Relaxed structures: Hf5Fe4Ga

In Hf5Fe4Ga, every Ga atom was replaced by Al or Ge. Each began in the structure of Hf5Fe4Ga, and the atoms and the lattice relaxed within its symmetry.

Hf5Fe4Ga (P4/mmm), spin-polarized, relaxed in LDA (our DFT code):
{"group": "P4/mmm", "cell": {"a": 3.065, "c": 15.946}, "sites": [["Fe", "2h", 0.5, 0.5, 0.0962], ["Fe", "2h", 0.5, 0.5, 0.2894], ["Ga", "1d", 0.5, 0.5, 0.5], ["Hf", "1a", 0, 0, 0], ["Hf", "2g", 0, 0, 0.1924], ["Hf", "2g", 0, 0, 0.3845]]}

Hf5Fe4Ga (P4/mmm), spin-polarized, relaxed in r2SCAN (our DFT code) (doubtful):
{"group": "P4/mmm", "cell": {"a": 3.178, "c": 15.95}, "sites": [["Fe", "2h", 0.5, 0.5, 0.0985], ["Fe", "2h", 0.5, 0.5, 0.2989], ["Ga", "1d", 0.5, 0.5, 0.5], ["Hf", "1a", 0, 0, 0], ["Hf", "2g", 0, 0, 0.1948], ["Hf", "2g", 0, 0, 0.389]]}

Hf5Fe4Al (P4/mmm), spin-polarized, relaxed in PBEsol (VASP):
{"group": "P4/mmm", "cell": {"a": 3.104, "c": 16.124}, "sites": [["Al", "1d", 0.5, 0.5, 0.5], ["Fe", "2h", 0.5, 0.5, 0.0959], ["Fe", "2h", 0.5, 0.5, 0.2893], ["Hf", "1a", 0, 0, 0], ["Hf", "2g", 0, 0, 0.1917], ["Hf", "2g", 0, 0, 0.382]]}

Hf5Fe4Al (P4/mmm), spin-polarized, relaxed in LDA (our DFT code):
{"group": "P4/mmm", "cell": {"a": 3.053, "c": 16.191}, "sites": [["Al", "1d", 0.5, 0.5, 0.5], ["Fe", "2h", 0.5, 0.5, 0.095], ["Fe", "2h", 0.5, 0.5, 0.2855], ["Hf", "1a", 0, 0, 0], ["Hf", "2g", 0, 0, 0.1901], ["Hf", "2g", 0, 0, 0.3801]]}

Hf5Fe4Al (P4/mmm), spin-polarized, relaxed in r2SCAN (our DFT code) (doubtful):
{"group": "P4/mmm", "cell": {"a": 3.176, "c": 16.048}, "sites": [["Al", "1d", 0.5, 0.5, 0.5], ["Fe", "2h", 0.5, 0.5, 0.0979], ["Fe", "2h", 0.5, 0.5, 0.297], ["Hf", "1a", 0, 0, 0], ["Hf", "2g", 0, 0, 0.1935], ["Hf", "2g", 0, 0, 0.3859]]}

Hf5Fe4Ge (P4/mmm), relaxed in LDA (our DFT code):
{"group": "P4/mmm", "cell": {"a": 3.015, "c": 16.626}, "sites": [["Fe", "2h", 0.5, 0.5, 0.0932], ["Fe", "2h", 0.5, 0.5, 0.2801], ["Ge", "1d", 0.5, 0.5, 0.5], ["Hf", "1a", 0, 0, 0], ["Hf", "2g", 0, 0, 0.1871], ["Hf", "2g", 0, 0, 0.376]]}

Hf5Fe4Ge (P4/mmm), relaxed in r2SCAN (our DFT code) (doubtful: the cells may be in different spin or electronic states, so their differences needn't come from the stated change):
{"group": "P4/mmm", "cell": {"a": 3.067, "c": 16.963}, "sites": [["Fe", "2h", 0.5, 0.5, 0.0928], ["Fe", "2h", 0.5, 0.5, 0.2792], ["Ge", "1d", 0.5, 0.5, 0.5], ["Hf", "1a", 0, 0, 0], ["Hf", "2g", 0, 0, 0.1865], ["Hf", "2g", 0, 0, 0.3751]]}
